Crystal record: Cs2Ca2Br5Cl (Amm2)

Cs2Ca2Br5Cl was built from CsSrCl3 (P4/mbm) by replacing Sr by Ca, then replacing 83.3% of the Cl by Br in an ordered pattern.

How was it computed?
Our DFT code relaxed the cell in r2SCAN, with our DFT code's soft PAW datasets, plane waves to 500 eV, Gaussian smearing of 0.02 eV. That geometry also served for G0W0@r2SCAN (VASP). A copy was also relaxed with PBEsol (our DFT code).

Computing times, on virtual CPUs of a shared AMD EPYC server
Method | k-points | One run
r2SCAN (our DFT code) | 4×4×5 | 83 s on 1 CPU
PBEsol (our DFT code) | 4×4×5 | 51 s on 1 CPU
HSE06 (VASP) | 2×2×3 | not given
G0W0@r2SCAN (VASP) | 2×2×3 | not given
evGW0@r2SCAN (VASP) | 2×2×2 | not given
G0W0+BSE (VASP) | 3×3×4 | not given
One run is the wall time to compute the 10-atom cell from scratch, at fixed geometry with those k-points, plus any analysis of its bands, orbitals and charges, which differs between methods. The time of a method with +BSE in its name includes its semilocal bands and screening, but not the run whose gap it borrows.

The G0W0@r2SCAN gap is rough, as its basis and k-mesh aren't fully converged. The formation energy's elemental references include the Br2 molecule.

Where are the atoms?
data_Cs2Ca2Br5Cl
_symmetry_space_group_name_H-M 'Amm2'
_symmetry_Int_Tables_number 38
_cell_length_a 5.761
_cell_length_b 11.012
_cell_length_c 11.363
_cell_angle_alpha 90
_cell_angle_beta 90
_cell_angle_gamma 90
loop_
_atom_site_label
_atom_site_fract_x
_atom_site_fract_y
_atom_site_fract_z
Br1 0.5 0.2414 0.251
Br2 0 0.2156 0.4991
Br3 0 0 0.7807
Cl1 0 0 0.2074
Ca1 0 0.2409 0.2483
Cs1 0.5 0 0.5144
Cs2 0.5 0 0.0006

What is known of its stability?
At 0 K, r2SCAN finds no imaginary vibration at the zone centre, though PBEsol finds a vibration that is very soft or unstable.

What does the calculation predict?
Method | Band gap (eV) | Formation energy (eV/atom) | Volume per atom (Å³) | Mean static permittivity
r2SCAN | 5.34 | −2.410 | 36.05 | 8.6
G0W0@r2SCAN | 7.73 | n/a | n/a | n/a
PBEsol | 4.58 | −2.165 | 34.65 | n/a

In r2SCAN the gap is nearly direct; the valence edge is mainly Br p; the conduction edge is mainly Ca d. The self-consistent evGW0@r2SCAN in the program VASP gives a band gap of 7.39 eV. Excitons were added by the Bethe-Salpeter equation (G0W0+BSE, in VASP), on PBEsol bands moved rigidly to the gap of G0W0@r2SCAN. The equation's k-mesh and limited bands can put its refractive index 5% off, or 10% near the absorption edge. Too narrow a borrowed gap puts the excitons too low by as much, and an index too high. In G0W0+BSE, the mean refractive index at 589 nm is 1.74.